Relaxed structures: Al3InO6

One point defect at a time was put into Al3InO6: O vacancy (4-fold site); Al interstitial. The perfect cell has 40 atoms. Its lattice was held, and the atoms relaxed.

A neutral Al interstitial in Al3InO6 (R3), 40-atom cell, spin-polarized, relaxed in r2SCAN (VASP):
{"group": "R3", "cell": {"a": 9.905, "c": 13.307}, "sites": [["Al", "3a", 0, 0, 0.0038], ["Al", "3a", 0, 0, 0.1869], ["Al", "3a", 0, 0, 0.632], ["Al", "3a", 0, 0, 0.8269], ["Al", "9b", 0.0032, 0.5032, 0.8477], ["Al", "9b", 0.0045, 0.5035, 0.1496], ["Al", "9b", 0.1703, 0.828, 0.978], ["In", "3a", 0, 0, 0.4012], ["In", "9b", 0.0127, 0.5121, 0.3749], ["O", "9b", 0.0032, 0.1568, 0.9169], ["O", "9b", 0.0146, 0.6708, 0.5746], ["O", "9b", 0.0147, 0.1756, 0.5719], ["O", "9b", 0.0257, 0.8694, 0.0867], ["O", "9b", 0.0402, 0.3569, "1/12"], ["O", "9b", 0.112, 0.6822, 0.0803], ["O", "9b", 0.1605, 0.1113, 0.7424], ["O", "9b", 0.1661, 0.4971, 0.9098]]}

A neutral Al interstitial in Al3InO6 (R3), 40-atom cell, spin-polarized, relaxed in PBE (VASP):
{"group": "R3", "cell": {"a": 10.01, "c": 13.462}, "sites": [["Al", "3a", 0, 0, 0.0044], ["Al", "3a", 0, 0, 0.1877], ["Al", "3a", 0, 0, 0.6316], ["Al", "3a", 0, 0, 0.8271], ["Al", "9b", 0.0034, 0.5028, 0.8475], ["Al", "9b", 0.005, 0.5048, 0.1492], ["Al", "9b", 0.1702, 0.8275, 0.9772], ["In", "3a", 0, 0, 0.4018], ["In", "9b", 0.0124, 0.5113, 0.3744], ["O", "9b", 0.0043, 0.1573, 0.9173], ["O", "9b", 0.0137, 0.6707, 0.5741], ["O", "9b", 0.0146, 0.1748, 0.5713], ["O", "9b", 0.0251, 0.8689, 0.0874], ["O", "9b", 0.0399, 0.357, 0.0837], ["O", "9b", 0.114, 0.6831, 0.0801], ["O", "9b", 0.1605, 0.1122, 0.7428], ["O", "9b", 0.1661, 0.4979, 0.9106]]}
